Relaxed structures: Sr2Pd4GeAs3

One point defect at a time was put into Sr2Pd4GeAs3: Sr vacancy; Pd vacancy (site 3 of 3). The perfect cell has 30 atoms. Its lattice was held, and the atoms relaxed.

Sr2Pd4GeAs3 (P-4m2), relaxed in PBEsol:
{"group": "P-4m2", "cell": {"a": 4.356, "c": 10.188}, "sites": [["As", "1d", 0, 0, 0.5], ["As", "2g", 0, 0.5, 0.1301], ["Ge", "1c", 0.5, 0.5, 0.5], ["Pd", "1a", 0, 0, 0], ["Pd", "1b", 0.5, 0.5, 0], ["Pd", "2g", 0, 0.5, 0.3737], ["Sr", "2g", 0, 0.5, 0.752]]}

A neutral Sr vacancy in Sr2Pd4GeAs3 (P-4m2), 30-atom cell, relaxed in r2SCAN:
29
Lattice="-4.4097 -4.4097 0 -4.4097 8.8194 0 0 0 -10.2211" pbc="T T T"
Pd -4.41 0 -10.211
Pd -6.623 2.206 -10.185
Pd -8.809 4.397 -10.192
Pd -4.42 4.422 -10.192
Pd -6.606 6.613 -10.185
As -2.215 0.022 -8.899
As -6.615 4.41 -8.945
As -2.195 4.387 -8.899
Sr -4.408 -2.219 -7.654
Sr -4.412 2.219 -7.654
Pd -6.621 0.019 -6.373
Pd -2.198 -0.019 -6.373
Pd -6.615 4.41 -6.439
Ge -6.678 2.226 -5.156
Ge -6.551 6.593 -5.156
As -4.41 0 -5.105
Ge -2.205 2.205 -5.123
As -4.424 4.443 -5.138
As -4.395 8.786 -5.138
Pd -4.385 -2.23 -3.864
Pd -4.434 2.23 -3.864
Pd -4.41 6.615 -3.781
Sr -6.61 -0.005 -2.559
Sr -2.21 0.005 -2.559
Sr -6.615 4.41 -2.54
As -4.401 -2.214 -1.309
As -4.418 2.214 -1.309
As -4.41 6.615 -1.272
Pd -2.205 2.205 0.001

A neutral Sr vacancy in Sr2Pd4GeAs3 (P-4m2), 30-atom cell, relaxed in PBEsol:
29
Lattice="-4.3561 -4.3561 0 -4.3559 8.712 0 0 0 -10.1878" pbc="T T T"
Pd -4.356 0 -10.179
Pd -6.539 2.179 -10.16
Pd -2.178 2.178 -10.186
Pd -8.703 4.348 -10.164
Pd -4.365 4.364 -10.164
Pd -6.529 6.533 -10.16
As -2.18 0.013 -8.866
As -2.176 4.343 -8.866
As -6.534 4.356 -8.898
Sr -4.355 -2.19 -7.637
Sr -4.357 2.19 -7.637
Pd -6.535 0.009 -6.375
Pd -2.177 -0.009 -6.375
Pd -6.534 4.356 -6.425
As -4.356 0 -5.087
Ge -6.584 2.193 -5.136
Ge -2.178 2.178 -5.099
As -4.367 4.382 -5.123
Ge -6.484 6.519 -5.136
As -4.345 8.686 -5.123
Pd -4.337 -2.198 -3.822
Pd -4.375 2.198 -3.822
Pd -4.356 6.534 -3.76
Sr -6.53 -0.004 -2.544
Sr -2.182 0.003 -2.544
Sr -6.534 4.356 -2.534
As -4.349 -2.185 -1.309
As -4.363 2.185 -1.309
As -4.356 6.534 -1.279

A neutral Pd vacancy (site 3 of 3) in Sr2Pd4GeAs3 (P-4m2), 30-atom cell, relaxed in r2SCAN:
29
Lattice="-4.4097 -4.4097 0 -4.4097 8.8194 0 0 0 -10.2211" pbc="T T T"
Pd -4.41 0 -10.216
Pd -2.205 2.205 -10.216
As -6.615 4.41 -8.995
As -6.596 -0.018 -8.842
As -2.223 0.018 -8.842
Sr -4.41 6.615 -7.775
Sr -4.421 -2.203 -7.633
Sr -4.398 2.203 -7.633
Pd -6.615 4.41 -6.502
Pd -2.16 -0.058 -6.307
Pd -2.25 4.468 -6.307
As -4.41 0 -5.123
Ge -2.205 2.205 -5.096
Ge -6.737 2.294 -5.07
As -8.742 4.297 -5.105
As -4.487 4.523 -5.105
Ge -6.492 6.525 -5.07
Pd -4.357 -2.261 -3.89
Pd -4.462 2.261 -3.89
Sr -2.179 -0.026 -2.605
Sr -2.231 4.436 -2.605
Sr -6.615 4.41 -2.5
As -4.447 -2.171 -1.368
As -4.372 2.171 -1.368
As -4.41 6.615 -1.171
Pd -2.28 -2.142 -0.015
Pd -0.061 0.07 -0.007
Pd -6.54 2.142 -0.015
Pd -4.348 4.34 -0.007

A neutral Pd vacancy (site 3 of 3) in Sr2Pd4GeAs3 (P-4m2), 30-atom cell, relaxed in PBEsol:
29
Lattice="-4.3561 -4.3561 0 -4.3559 8.712 0 0 0 -10.1878" pbc="T T T"
Pd -4.356 0 -10.182
Pd -2.178 2.178 -10.185
As -6.534 4.356 -8.951
As -6.517 -0.017 -8.815
As -2.195 0.017 -8.815
Sr -4.356 6.534 -7.754
Sr -4.363 -2.178 -7.611
Sr -4.349 2.178 -7.611
Pd -6.534 4.356 -6.471
Pd -2.14 -0.05 -6.318
Pd -2.216 4.406 -6.318
As -4.356 0 -5.105
Ge -2.178 2.178 -5.082
As -8.652 4.245 -5.08
As -4.416 4.467 -5.08
Ge -6.673 2.246 -5.04
Ge -6.395 6.466 -5.04
Pd -4.298 -2.23 -3.856
Pd -4.414 2.23 -3.856
Sr -2.157 -0.016 -2.588
Sr -2.199 4.372 -2.588
Sr -6.534 4.356 -2.492
As -4.39 -2.145 -1.365
As -4.322 2.145 -1.365
As -4.356 6.534 -1.201
Pd -2.248 -2.119 -0.016
Pd -0.056 0.064 -0.01
Pd -6.464 2.119 -0.016
Pd -4.3 4.292 -0.01
